Relaxed structures: Na2Cl3

In Na2Cl3, every Na atom was replaced by Li, Cu or Au. Each began in the structure of Na2Cl3, and the atoms and the lattice relaxed within its symmetry.

Li2Cl3 (R-3c), unstable to distortion according to a learned potential, relaxed in LDA (GPAW):
{"group": "R-3c", "cell": {"a": 6.296, "c": 15.138}, "sites": [["Cl", "18e", 0, 0.3227, 0.25], ["Li", "12c", 0, 0, 0.1517]]}

Cu2Cl3 (R-3c), unstable to distortion according to a learned potential, relaxed in LDA (GPAW):
{"group": "R-3c", "cell": {"a": 5.982, "c": 16.375}, "sites": [["Cl", "18e", 0, 0.3208, 0.25], ["Cu", "12c", 0, 0, 0.1575]]}
